Relaxed structures: MgRh2ZnGa2

One point defect at a time was put into MgRh2ZnGa2: Mg vacancy; Zn-on-Mg antisite. The perfect cell has 36 atoms. Its lattice was held, and the atoms relaxed.

MgRh2ZnGa2 (P-3m1), relaxed in PBEsol (VASP):
{"group": "P-3m1", "cell": {"a": 4.307, "c": 5.311}, "sites": [["Ga", "2d", "1/3", "2/3", 0.7911], ["Mg", "1a", 0, 0, 0], ["Rh", "2d", "1/3", "2/3", 0.3035], ["Zn", "1b", 0, 0, 0.5]]}

A neutral Mg vacancy in MgRh2ZnGa2 (P-3m1), 36-atom cell, relaxed in r2SCAN (VASP):
{"group": "P-31m", "cell": {"a": 7.479, "c": 10.681}, "sites": [["Ga", "6k", 0, 0.2985, 0.9069], ["Ga", "6k", 0, 0.3327, 0.3935], ["Mg", "1b", 0, 0, 0.5], ["Mg", "2c", "1/3", "2/3", 0], ["Mg", "2d", "1/3", "2/3", 0.5], ["Rh", "6k", 0, 0.3333, 0.6554], ["Rh", "6k", 0, 0.3571, 0.1504], ["Zn", "2e", 0, 0, 0.2328], ["Zn", "4h", "1/3", "2/3", 0.2504]]}

A neutral Mg vacancy in MgRh2ZnGa2 (P-3m1), 36-atom cell, relaxed in PBEsol (VASP):
{"group": "P-31m", "cell": {"a": 7.459, "c": 10.622}, "sites": [["Ga", "6k", 0, 0.2972, 0.9071], ["Ga", "6k", 0, 0.3322, 0.3941], ["Mg", "1b", 0, 0, 0.5], ["Mg", "2c", "1/3", "2/3", 0], ["Mg", "2d", "1/3", "2/3", 0.5], ["Rh", "6k", 0, 0.3339, 0.656], ["Rh", "6k", 0, 0.3582, 0.1509], ["Zn", "2e", 0, 0, 0.2331], ["Zn", "4h", "1/3", "2/3", 0.2503]]}

A neutral Zn-on-Mg antisite in MgRh2ZnGa2 (P-3m1), 36-atom cell, relaxed in r2SCAN (VASP):
{"group": "P-31m", "cell": {"a": 7.479, "c": 10.681}, "sites": [["Ga", "6k", 0, 0.3267, 0.8959], ["Ga", "6k", 0, 0.3325, 0.3937], ["Mg", "1b", 0, 0, 0.5], ["Mg", "2c", "1/3", "2/3", 0], ["Mg", "2d", "1/3", "2/3", 0.5], ["Rh", "6k", 0, 0.3338, 0.6518], ["Rh", "6k", 0, 0.3382, 0.149], ["Zn", "1a", 0, 0, 0], ["Zn", "2e", 0, 0, 0.2451], ["Zn", "4h", "1/3", "2/3", 0.25]]}

A neutral Zn-on-Mg antisite in MgRh2ZnGa2 (P-3m1), 36-atom cell, relaxed in PBEsol (VASP):
{"group": "P-31m", "cell": {"a": 7.459, "c": 10.622}, "sites": [["Ga", "6k", 0, 0.3265, 0.8969], ["Ga", "6k", 0, 0.3324, 0.3946], ["Mg", "1b", 0, 0, 0.5], ["Mg", "2c", "1/3", "2/3", 0], ["Mg", "2d", "1/3", "2/3", 0.5], ["Rh", "6k", 0, 0.3338, 0.6527], ["Rh", "6k", 0, 0.3384, 0.15], ["Zn", "1a", 0, 0, 0], ["Zn", "2e", 0, 0, 0.2451], ["Zn", "4h", "1/3", "2/3", 0.2501]]}
